Relaxed structures: MnB2

In MnB2, a fraction x of the Mn atoms was replaced by Ti. Every composition used one cell of 9 atoms with 3 of these sites, and the atoms and the lattice relaxed.

TiMn2B6 (R-3m), spin-polarized, relaxed in PBE (VASP):
{"group": "R-3m", "cell": {"a": 5.188, "c": 9.213}, "sites": [["B", "18g", 0, 0.3315, 0.5], ["Mn", "6c", 0, 0, 0.3315], ["Ti", "3a", 0, 0, 0]]}

TiMn2B6 (R-3m), spin-polarized, relaxed in r2SCAN+rVV10 (our DFT code) (doubtful):
{"group": "R-3m", "cell": {"a": 5.192, "c": 9.536}, "sites": [["B", "18g", 0, 0.3326, 0.5], ["Mn", "6c", 0, 0, 0.332], ["Ti", "3a", 0, 0, 0]]}

Ti2MnB6 (R-3m), spin-polarized, relaxed in r2SCAN+rVV10 (our DFT code) (doubtful):
{"group": "R-3m", "cell": {"a": 5.208, "c": 9.613}, "sites": [["B", "18f", 0, 0.336, 0], ["Mn", "3b", 0, 0, 0.5], ["Ti", "6c", 0, 0, 0.164]]}
